Crystal record: Sc2NbCo5B2 (P4/mbm)

The starting structure is that of Sc2CrRh5B2 (P4/mbm), with Rh replaced by Co, and Cr replaced by Nb.

Method
VASP relaxed the atoms and the lattice in PBE, with PBE PAW potentials (B, Sc_sv, Co, Nb_pv), a 520 eV cutoff, Gaussian smearing of 0.1 eV and 3×3×9 k-points along the computed cell's own vectors. The spins are collinear and spin–orbit coupling is left out, so no moment has an orbital part. An atom's moment is the part within a sphere round it, so the atoms' moments needn't add up to the cell's.

Computing times, on virtual CPUs of a shared Intel Xeon server
Method | k-points | Work | Runs | Total CPU time
PBE (VASP) | 3×3×9 | 1 cell of 20 atoms, relaxed | 5 | 85 min
A total includes any relaxation, mostly from another method's geometry, and further runs for band edges, spin states, other properties or references, whose cells and meshes can differ.

The PBE formation energy is against the pure elements, each relaxed by the same method, and has no fitted corrections. In a test on known compounds, such values lay typically 0.05 eV per atom from measured enthalpies, and over 0.18 in one case of ten. It doesn't show whether the crystal is stable against other compounds.

Structure
The crystal is tetragonal (P4/mbm). Its 20-atom cell in JSON:
{"lattice_angstrom": [[8.7623, 0.0, 0.0], [0.0, 8.7623, 0.0], [0.0, 0.0, 3.0773]], "species": ["B", "B", "B", "B", "Sc", "Sc", "Sc", "Sc", "Co", "Co", "Co", "Co", "Co", "Co", "Co", "Co", "Co", "Co", "Nb", "Nb"], "fractional": [[0.6182, 0.1182, 0.0], [0.1182, 0.3818, 0.0], [0.8818, 0.6182, 0.0], [0.3818, 0.8818, 0.0], [0.8255, 0.3255, 0.0], [0.3255, 0.1745, 0.0], [0.6745, 0.8255, 0.0], [0.1745, 0.6745, 0.0], [0.07, 0.2247, 0.5], [0.2247, 0.93, 0.5], [0.7753, 0.07, 0.5], [0.93, 0.7753, 0.5], [0.43, 0.7247, 0.5], [0.57, 0.2753, 0.5], [0.7247, 0.57, 0.5], [0.2753, 0.43, 0.5], [0.5, 0.0, 0.5], [0.0, 0.5, 0.5], [0.0, 0.0, 0.0], [0.5, 0.5, 0.0]]}

Spin moments in μB, in the same order of atoms:
PBE: 0.00 0.00 0.00 0.00 0.00 0.00 0.00 0.00 0.00 0.00 0.00 0.00 0.00 0.00 0.00 0.00 0.00 0.00 0.00 0.00

Results
Net spin moment of the 20-atom cell: PBE gives 0.00 μB
Formation energy: PBE gives −0.479 eV/atom
Volume: PBE gives 11.81 Å³ per atom

In PBE the state given has no atom with a moment of 0.1 μB or more, and no gap or one of under 0.1 eV. Its spins started with sizes of 2.5 μB on Co. The crystal was first relaxed from a start with parallel spins, and two other patterns of signs were then tried at that geometry. Both ended with much the same moments as the first. An order that wasn't tried may lie lower. The relaxation kept the symmetry of the atoms and their starting spins. Any distortions of under 0.02 Å were then averaged out.